NbCr3C4 (C2/m)

The starting structure is that of TiNbC2 (R-3m), with half of the Nb replaced by Cr and Ti replaced by Cr in one ordered arrangement.

PBE: plane-wave DFT (VASP), gave the structure
PET-OMat-S: machine-learned potential, relaxed for itself

Computing times, on virtual CPUs of a shared server
Method | k-points | One run
PBE (VASP) | 13×13×7 | 3.6 min on 16 CPUs
PET-OMat-S | n/a | under 1 s on 1 CPU
One run is the wall time to compute the 8-atom cell from scratch, at fixed geometry with those k-points, plus any analysis of its bands, orbitals and charges, which differs between methods.

The density of states is a broadened average over interpolated bands, and can be 20% or more from the value at the Fermi level itself. The formation energy's elemental references include diamond-cubic C. The spins were started parallel, and another order may lie lower.

data_NbCr3C4
_symmetry_space_group_name_H-M 'C2/m'
_symmetry_Int_Tables_number 12
_cell_length_a 9.754
_cell_length_b 3.018
_cell_length_c 5.21
_cell_angle_alpha 90
_cell_angle_beta 100.46
_cell_angle_gamma 90
loop_
_atom_site_label
_atom_site_fract_x
_atom_site_fract_y
_atom_site_fract_z
C1 0.1329 0 0.3647
C2 0.3717 0 0.1136
Cr1 0.7392 0 0.2339
Cr2 0 0 0
Nb1 0 0.5 0.5

At 0 K, PET-OMat-S finds it unstable, with imaginary vibration at the zone centre (down to 66i cm⁻¹).

Property | Method and value
Formation energy (eV/atom) | PBE gives −0.044, PET-OMat-S gives 0.021
Spin moment per atom (μB) | PBE gives 0.54
Volume per atom (Å³) | PBE gives 9.43, PET-OMat-S gives 9.40
Bulk modulus (GPa) | PET-OMat-S gives 208
Density of states at E_F (states/eV per atom) | PBE gives 0.65

It has no band gap in PBE, and the states at the Fermi level are mainly Cr d.